Computed properties of In4Ga4As6SbP (Pm)

In4Ga4As6SbP was modelled from In2Ga2As3Sb (R3m; itself made from InAs by substitution) by replacing 50% of the Sb by P in an ordered pattern.

Method
PBEsol: plane-wave DFT (VASP), gave the structure
SevenNet-l3i5: machine-learned potential, relaxed for itself

Computing times, on virtual CPUs of a shared server
Method | k-points | One run
PBEsol (VASP) | 6×3×2 | 2.7 min on 4 CPUs
r2SCAN+rVV10 (VASP) | 6×3×2 | 7.4 min on 4 CPUs
HSEsol (VASP) | 3×2×1 | 12 min on 2 CPUs
SevenNet-l3i5 | n/a | 1.3 s on 1 CPU
One run is the wall time to compute the 16-atom cell from scratch, at fixed geometry with those k-points, plus any analysis of its bands, orbitals and charges, which differs between methods.

The formation energy's elemental references include orthorhombic P.

Structure
The crystal is monoclinic (Pm). Its primitive cell in extended XYZ format, in Å:
16
Lattice="0 2.0839 -3.6094 0.0003 -6.2758 -3.6233 -13.69 2.0923 1.208" pbc="T T T"
Ga -12.709 -2.093 -3.615
Ga -12.741 -0.008 -0.004
Ga -9.519 2.106 -1.19
Ga -9.528 -2.106 -1.216
As -13.449 -4.174 -2.41
As -13.491 -0.025 -2.421
As -10.269 -2.094 -3.615
As -10.259 -0.003 -0.002
As -7.054 -4.143 -4.798
As -7.085 -2.141 -1.236
In -5.981 -4.198 -2.424
In -6.253 0.012 -2.399
In -2.441 -2.198 -3.675
In -2.373 0.124 0.072
P -3.411 -4.175 -2.411
Sb -3.489 -0.014 -2.414

Stability
At 0 K, SevenNet-l3i5 finds no imaginary vibration in a supercell of 32 atoms. Its PBEsol energy of mixing from In2Ga2As3Sb and In2Ga2As3P in the R3m structure is +4 meV/atom.

Properties
Method | Formation energy (eV/atom) | Volume per atom (Å³) | Bulk modulus (GPa)
PBEsol | −0.192 | 25.84 | n/a
SevenNet-l3i5 | −0.244 | 27.09 | 50

It has no band gap in PBEsol. The tight-binding model GFN1-xTB has no result, as it failed a test of convergence.